Relaxed structures: Ga2S3

In Ga2S3, one S atom in 24 (site 1 of 3) was replaced by As or Sb. All runs used one cell of 40 atoms, in which the atoms and the lattice relaxed.

Ga2S3 (Cc), relaxed in HSE06:
{"group": "Cc", "cell": {"a": 11.34, "b": 6.498, "c": 7.075, "beta": 121.17}, "sites": [["Ga", "4a", 0.0006, 0.0655, 0.0006], ["Ga", "4a", 0.3415, 0.0977, 0.0111], ["S", "4a", 0.1373, 0.0834, 0.3834], ["S", "4a", 0.3003, 0.4087, 0.8662], ["S", "4a", 0.4682, 0.0893, 0.3936]]}

Ga2S3 (Cc), relaxed in r2SCAN+D4:
{"group": "Cc", "cell": {"a": 11.143, "b": 6.405, "c": 7.026, "beta": 121.07}, "sites": [["Ga", "4a", 0.0003, 0.0675, 0.0004], ["Ga", "4a", 0.3415, 0.0974, 0.0097], ["S", "4a", 0.1375, 0.0913, 0.3845], ["S", "4a", 0.2959, 0.4133, 0.8672], ["S", "4a", 0.4727, 0.0847, 0.3929]]}

As substituting for S (site 1 of 3) in Ga2S3 (Cc), 1 in 24, spin-polarized, relaxed in HSE06:
40
Lattice="3.7385 6.5531 -6.0595 3.6601 -6.557 -6.1112 -11.308 -0.0685 -0.0013" pbc="T T T"
As 1.695 -0.604 -11.554
S 5.418 -0.523 -11.456
S -2.11 -0.719 -11.379
Ga -3.93 2.537 -9.222
Ga 1.642 -0.613 -9.126
Ga 5.516 -0.43 -9.13
Ga -0.094 2.827 -9.115
S -5.805 -2.757 -8.493
S -2.11 3.737 -8.456
S -5.769 3.792 -8.474
S -2.105 -2.788 -8.432
S 3.544 0.532 -8.38
S -0.192 0.601 -8.409
S 1.638 -2.675 -8.325
S -4.007 0.522 -8.328
S 1.664 3.866 -8.28
Ga -0.125 -5.835 -6.225
Ga -5.781 -2.721 -6.175
Ga -5.773 3.81 -6.15
Ga -7.627 -6.217 -6.105
Ga -1.938 -2.849 -6.102
Ga -7.596 0.357 -6.072
Ga -0.131 0.634 -6.1
Ga -2.021 3.611 -6.138
S -7.641 -3.967 -5.479
S -3.905 -3.865 -5.383
S -1.992 -0.614 -5.431
S -7.637 2.603 -5.412
S -3.963 2.601 -5.38
S -0.115 -3.815 -5.334
S -5.835 -0.707 -5.271
S 1.73 -0.536 -5.345
S -0.239 2.653 -5.234
Ga -1.967 -0.669 -3.115
Ga -7.599 2.573 -3.088
Ga -3.769 2.842 -3.072
Ga -9.439 -0.51 -3.025
S -3.789 0.61 -2.428
S -0.12 0.505 -2.317
S -7.667 0.541 -2.208

As substituting for S (site 1 of 3) in Ga2S3 (Cc), 1 in 24, spin-polarized, relaxed in PBEsol:
40
Lattice="3.6413 6.415 -5.9914 3.595 -6.4411 -6.0479 -11.071 -0.0409 -0.0078" pbc="T T T"
As 1.36 -0.445 -11.465
S 5.291 -0.626 -11.356
S -1.996 -0.657 -11.246
Ga 1.599 -0.618 -9.071
Ga -3.832 2.497 -9.091
Ga 5.399 -0.46 -9.043
Ga -0.095 2.735 -9.004
S -5.761 -2.744 -8.402
S -2.052 -2.653 -8.372
S -5.723 3.676 -8.38
S -2.049 3.754 -8.363
S -0.265 0.536 -8.293
S 3.464 0.575 -8.32
S 1.652 -2.686 -8.229
S -3.857 0.463 -8.236
S 1.741 3.694 -8.236
Ga -0.196 -5.805 -6.109
Ga -5.645 -2.645 -6.095
Ga -5.642 3.742 -6.063
Ga -7.455 -6.069 -6.042
Ga -1.878 -2.773 -6.042
Ga -7.433 0.391 -6.021
Ga -0.131 0.65 -6.005
Ga -1.966 3.67 -6.018
S -7.534 -3.832 -5.413
S 0.036 -3.691 -5.415
S -2.021 -0.558 -5.366
S -7.561 2.624 -5.366
S -3.807 -3.857 -5.344
S 1.692 -0.602 -5.31
S -3.861 2.478 -5.346
S -5.645 -0.623 -5.211
S -0.185 2.669 -5.123
Ga -1.923 -0.664 -3.058
Ga -7.453 2.548 -3.05
Ga -9.231 -0.504 -3
Ga -3.717 2.724 -3.043
S -3.8 0.509 -2.392
S -0.108 0.572 -2.308
S -7.42 0.5 -2.209

As substituting for S (site 1 of 3) in Ga2S3 (Cc), 1 in 24, spin-polarized, relaxed in r2SCAN:
40
Lattice="3.7119 6.5023 -6.0534 3.637 -6.5112 -6.1086 -11.2088 -0.0656 0.0128" pbc="T T T"
As 1.637 -0.573 -11.539
S -2.05 -0.702 -11.358
S 5.385 -0.557 -11.449
Ga -3.885 2.518 -9.195
Ga 1.631 -0.603 -9.12
Ga 5.479 -0.439 -9.126
Ga -0.081 2.797 -9.097
S -5.771 -2.757 -8.471
S -2.072 -2.743 -8.418
S -0.211 0.58 -8.39
S 3.524 0.552 -8.378
S -5.737 3.747 -8.448
S -2.08 3.736 -8.438
S 1.665 -2.669 -8.332
S -3.936 0.499 -8.315
S 1.694 3.814 -8.277
Ga -0.13 -5.811 -6.211
Ga -5.723 -2.703 -6.155
Ga -7.551 -6.164 -6.088
Ga -1.905 -2.825 -6.088
Ga -7.519 0.362 -6.056
Ga -0.123 0.633 -6.086
Ga -1.997 3.606 -6.119
Ga -5.716 3.78 -6.126
S -7.593 -3.921 -5.458
S -3.86 -3.863 -5.37
S -1.991 -0.598 -5.416
S -7.591 2.601 -5.39
S -3.919 2.555 -5.37
S -0.068 -3.779 -5.346
S -5.748 -0.687 -5.263
S 1.724 -0.557 -5.342
S -0.207 2.653 -5.225
Ga -1.945 -0.666 -3.102
Ga -7.529 2.557 -3.068
Ga -3.733 2.807 -3.063
Ga -9.348 -0.513 -3.009
S -3.779 0.583 -2.416
S -0.112 0.528 -2.315
S -7.563 0.52 -2.204

As substituting for S (site 1 of 3) in Ga2S3 (Cc), 1 in 24, spin-polarized, relaxed in r2SCAN+D4:
40
Lattice="3.6842 6.4455 -6.03 3.6107 -6.4566 -6.0869 -11.0923 -0.0646 0.0335" pbc="T T T"
As 1.594 -0.546 -11.486
S 5.349 -0.584 -11.411
S -1.975 -0.68 -11.3
Ga 1.625 -0.601 -9.078
Ga 5.437 -0.445 -9.094
Ga -3.831 2.496 -9.137
Ga -0.062 2.762 -9.05
S -5.725 -2.752 -8.419
S -2.032 -2.694 -8.377
S 3.501 0.573 -8.351
S -5.691 3.698 -8.394
S -2.041 3.733 -8.399
S 1.692 -2.663 -8.296
S -3.85 0.475 -8.273
S -0.226 0.557 -8.346
S 1.725 3.759 -8.244
Ga -0.128 -5.769 -6.176
Ga -1.87 -2.796 -6.052
Ga -5.655 -2.681 -6.111
Ga -0.115 0.629 -6.051
Ga -1.964 3.589 -6.083
Ga -5.647 3.746 -6.08
Ga -7.46 -6.104 -6.043
Ga -7.427 0.368 -6.013
S -7.533 -3.871 -5.417
S -1.988 -0.579 -5.383
S -3.808 -3.858 -5.341
S -0.027 -3.736 -5.323
S 1.718 -0.578 -5.324
S -3.865 2.504 -5.341
S -7.531 2.596 -5.348
S -5.647 -0.664 -5.231
S -0.161 2.651 -5.204
Ga -1.921 -0.662 -3.078
Ga -9.243 -0.515 -2.975
Ga -7.447 2.538 -3.033
Ga -3.686 2.772 -3.04
S -3.765 0.557 -2.396
S -0.105 0.552 -2.307
S -7.445 0.498 -2.184

Sb substituting for S (site 1 of 3) in Ga2S3 (Cc), 1 in 24, spin-polarized, relaxed in HSE06:
40
Lattice="3.769 6.588 -6.0786 3.6573 -6.5993 -6.1583 -11.3085 -0.0972 0.0244" pbc="T T T"
Sb 1.5 -0.5 -11.713
S 5.445 -0.517 -11.511
S -2.078 -0.8 -11.423
Ga -3.905 2.494 -9.267
Ga 5.524 -0.438 -9.179
Ga 1.626 -0.615 -9.125
Ga -0.056 2.821 -9.135
S -5.785 -2.803 -8.518
S -2.082 -2.848 -8.462
S -2.093 3.694 -8.505
S -5.724 3.777 -8.487
S 1.644 -2.692 -8.361
S -3.992 0.484 -8.362
S 3.557 0.514 -8.401
S -0.184 0.614 -8.382
S 1.69 3.882 -8.298
Ga -0.088 -5.818 -6.286
Ga -5.768 -2.774 -6.197
Ga -2.042 3.571 -6.183
Ga -5.753 3.77 -6.16
Ga -7.619 -6.303 -6.123
Ga -1.896 -2.865 -6.125
Ga -7.574 0.323 -6.068
Ga -0.12 0.645 -6.082
S -7.617 -4.049 -5.507
S -3.869 -3.886 -5.393
S -0.052 -3.8 -5.375
S -1.973 -0.634 -5.44
S 1.75 -0.531 -5.354
S -3.965 2.539 -5.392
S -7.619 2.573 -5.404
S -5.824 -0.767 -5.274
S -0.258 2.664 -5.226
Ga -1.949 -0.693 -3.126
Ga -7.577 2.57 -3.075
Ga -3.733 2.852 -3.093
Ga -9.421 -0.56 -3.01
S -3.732 0.63 -2.44
S -0.098 0.476 -2.316
S -7.646 0.519 -2.216

Sb substituting for S (site 1 of 3) in Ga2S3 (Cc), 1 in 24, spin-polarized, relaxed in PBEsol:
40
Lattice="3.6962 6.4628 -6.0317 3.6078 -6.4921 -6.1172 -11.0755 -0.0776 0.0525" pbc="T T T"
Sb 1.308 -0.413 -11.637
S 5.348 -0.619 -11.441
S -1.938 -0.755 -11.296
Ga -3.794 2.455 -9.155
Ga 1.605 -0.605 -9.068
Ga 5.43 -0.46 -9.116
Ga -0.028 2.749 -9.037
S -5.717 -2.798 -8.433
S -1.997 -2.717 -8.399
S 3.502 0.574 -8.36
S -5.661 3.672 -8.396
S -2.02 3.717 -8.432
S 1.713 -2.684 -8.303
S -3.823 0.433 -8.272
S -0.243 0.56 -8.301
S 1.766 3.752 -8.232
Ga -0.112 -5.761 -6.203
Ga -1.814 -2.805 -6.06
Ga -5.635 -2.714 -6.119
Ga -1.976 3.565 -6.095
Ga -5.613 3.699 -6.074
Ga -7.444 -6.175 -6.046
Ga -7.399 0.348 -5.998
Ga -0.104 0.644 -6.013
S -7.515 -3.93 -5.439
S 0.066 -3.712 -5.362
S -1.985 -0.59 -5.387
S -3.765 -3.878 -5.347
S 1.729 -0.603 -5.33
S -3.86 2.413 -5.349
S -7.526 2.589 -5.339
S -5.617 -0.7 -5.214
S -0.173 2.665 -5.153
Ga -1.896 -0.682 -3.079
Ga -3.646 2.771 -3.054
Ga -9.213 -0.553 -2.958
Ga -7.415 2.553 -3.014
S -3.724 0.559 -2.406
S -0.079 0.551 -2.307
S -7.377 0.469 -2.219

Sb substituting for S (site 1 of 3) in Ga2S3 (Cc), 1 in 24, spin-polarized, relaxed in r2SCAN:
40
Lattice="3.7425 6.541 -6.0753 3.6411 -6.5565 -6.1537 -11.2281 -0.0885 0.0336" pbc="T T T"
Sb 1.46 -0.478 -11.695
S 5.414 -0.545 -11.504
S -2.038 -0.775 -11.402
Ga 5.492 -0.444 -9.175
Ga -3.869 2.482 -9.247
Ga 1.623 -0.612 -9.116
Ga -0.049 2.792 -9.122
S -5.761 -2.794 -8.502
S -2.053 -2.803 -8.451
S -5.701 3.742 -8.468
S -2.068 3.694 -8.492
S 1.669 -2.69 -8.361
S -3.935 0.47 -8.351
S 3.54 0.535 -8.398
S -0.202 0.591 -8.37
S 1.71 3.835 -8.297
Ga -0.088 -5.789 -6.268
Ga -5.724 -2.745 -6.181
Ga -2.017 3.561 -6.166
Ga -7.559 -6.248 -6.111
Ga -1.871 -2.841 -6.114
Ga -7.513 0.338 -6.056
Ga -0.114 0.641 -6.074
Ga -5.707 3.751 -6.143
S -7.581 -3.999 -5.49
S -3.838 -3.873 -5.385
S -0.019 -3.765 -5.376
S -1.976 -0.617 -5.429
S 1.744 -0.552 -5.356
S -3.932 2.502 -5.384
S -7.587 2.584 -5.391
S -5.754 -0.737 -5.269
S -0.223 2.66 -5.223
Ga -1.933 -0.689 -3.117
Ga -7.525 2.566 -3.064
Ga -3.705 2.821 -3.086
Ga -9.353 -0.555 -3.003
S -3.728 0.606 -2.43
S -0.094 0.498 -2.316
S -7.565 0.509 -2.226

Sb substituting for S (site 1 of 3) in Ga2S3 (Cc), 1 in 24, spin-polarized, relaxed in r2SCAN+D4:
40
Lattice="3.7125 6.482 -6.0536 3.6181 -6.5007 -6.1313 -11.1137 -0.0826 0.054" pbc="T T T"
Sb 1.425 -0.456 -11.64
S 5.376 -0.574 -11.466
S -1.969 -0.749 -11.342
Ga -3.816 2.465 -9.189
Ga 1.619 -0.611 -9.072
Ga 5.451 -0.45 -9.141
Ga -0.031 2.757 -9.075
S -5.717 -2.785 -8.45
S -2.029 3.694 -8.453
S -2.011 -2.749 -8.411
S 3.519 0.557 -8.37
S -5.658 3.697 -8.415
S 1.702 -2.687 -8.326
S -3.851 0.45 -8.308
S -0.217 0.567 -8.329
S 1.743 3.779 -8.267
Ga -0.083 -5.744 -6.231
Ga -7.47 -6.181 -6.067
Ga -1.836 -2.809 -6.079
Ga -5.66 -2.717 -6.138
Ga -1.982 3.542 -6.131
Ga -5.641 3.721 -6.097
Ga -7.424 0.35 -6.012
Ga -0.105 0.636 -6.041
S -7.523 -3.943 -5.447
S -3.789 -3.861 -5.356
S -1.973 -0.596 -5.398
S -3.88 2.455 -5.357
S -7.53 2.585 -5.351
S 0.019 -3.721 -5.348
S 1.738 -0.575 -5.34
S -5.653 -0.707 -5.239
S -0.174 2.659 -5.206
Ga -1.91 -0.683 -3.093
Ga -3.659 2.787 -3.064
Ga -9.251 -0.552 -2.972
Ga -7.447 2.553 -3.03
S -3.717 0.579 -2.409
S -0.087 0.525 -2.31
S -7.446 0.489 -2.216
